Crystal record: Sn3ZnO4 (C2/m)

Sn3ZnO4 was derived from Sn3GeO4 (Cm; itself made from SnO by substitution) by replacing Ge by Zn.

rev-vdW-DF2: plane-wave DFT (VASP), gave the structure
PBE0: hybrid DFT (VASP), at the rev-vdW-DF2 geometry

Computing times, on virtual CPUs of a shared server
Method | k-points | One run
rev-vdW-DF2 (VASP) | 7×7×1 | 3.3 min on 8 CPUs
PBE0 (VASP) | 4×4×1 | 11 min on 8 CPUs
One run is the wall time to compute the 16-atom cell from scratch, at fixed geometry with those k-points, plus any analysis of its bands, orbitals and charges, which differs between methods.

An atom moved by 1.4 Å as the cell relaxed, so its bonds may not be those that it was built with. The cell's proportions changed by 62% as it relaxed. A machine-learned potential finds that this structure, once disturbed, distorts and gains at least 52 meV per atom.

data_Sn3ZnO4
_symmetry_space_group_name_H-M 'C2/m'
_symmetry_Int_Tables_number 12
_cell_length_a 6.464
_cell_length_b 3.638
_cell_length_c 23.323
_cell_angle_alpha 90
_cell_angle_beta 91.19
_cell_angle_gamma 90
loop_
_atom_site_label
_atom_site_fract_x
_atom_site_fract_y
_atom_site_fract_z
O1 0.183 0 0.8001
O2 0.1664 0 0.5322
O3 0.4938 0 0.265
O4 0.1685 0 0.046
Zn1 0.8377 0 0.0432
Sn1 0.4841 0 0.1682
Sn2 0.1622 0 0.4362
Sn3 0.1734 0 0.7042

Zn has 4 O at 2.08 to 2.14 Å; Sn has 4 O at 2.24 to 2.26 Å.

Property | rev-vdW-DF2 | PBE0
Band gap (eV) | 0.70 | 2.23
Formation energy (eV/atom) | −1.268 | n/a
Volume per atom (Å³) | 17.14 | n/a
Harmonic-mean electron mass (m_e) | 0.342 | n/a
Harmonic-mean hole mass (m_e) | 0.30 | n/a

In rev-vdW-DF2 the gap is direct; the valence edge is mainly O p; the conduction edge is mainly O p and Zn s. Local-orbital LDA in the program CP2K disagrees on the volume per atom, giving 15.88 Å³.